Crystal record: Rb2GeClBr3 (Immm)

The starting structure is a calculated one from the Alexandria database (agm004759546).

Our DFT code relaxed the cell in HSE06, with our DFT code's soft PAW datasets, plane waves to 420 eV, Gaussian smearing of 0.02 eV. That geometry also served for SCAN (GPAW). A copy was also relaxed with r2SCAN (our DFT code) and the machine-learned potential MACE-MPA-0.

Computing times, on virtual CPUs of a shared AMD EPYC server
Method | k-points | One run
HSE06 (our DFT code) | 5×5×5 | 36 s on 4 CPUs
r2SCAN (our DFT code) | 5×5×5 | 43 s on 1 CPU
SCAN (GPAW) | 5×5×5 | not given
MACE-MPA-0 | n/a | under 1 s on 1 CPU
One run is the wall time to compute the 7-atom cell from scratch, at fixed geometry with those k-points, plus any analysis of its bands, orbitals and charges, which differs between methods.

The formation energy's elemental references include the Br2 molecule.

The crystal is orthorhombic, Immm (No. 71), with a = 5.255 Å, b = 5.478 Å, c = 17.410 Å. Its sites are Cl 2b (1/2, 0, 0); Ge 2a (0, 0, 0); Br 2d (0, 1/2, 0), 4i (0, 0, 0.1615); Rb 4i (0, 0, 0.3600). Ge has 4 Br at 2.74 to 2.81 and 2 Cl at 2.63 Å.

Band gap (eV): HSE06 gives 1.83, r2SCAN gives 1.37, SCAN gives 1.41
Formation energy (eV/atom): HSE06 gives −1.435, r2SCAN gives −1.560, MACE-MPA-0 gives −1.468
Volume per atom (Å³): HSE06 gives 35.79, r2SCAN gives 35.07, MACE-MPA-0 gives 37.15
Bulk modulus (GPa): MACE-MPA-0 gives 16
Harmonic-mean electron mass (m_e): r2SCAN gives 0.175
Harmonic-mean hole mass (m_e): r2SCAN gives 0.17
Shear modulus (GPa): MACE-MPA-0 gives 7
Debye temperature from elasticity (K): MACE-MPA-0 gives 148
Highest TO phonon at Γ (cm⁻¹): HSE06 gives 124, r2SCAN gives 125, MACE-MPA-0 gives 117

In HSE06 the gap is direct.

At 0 K, HSE06 finds it unstable, with imaginary vibration at the zone centre (down to 135i cm⁻¹).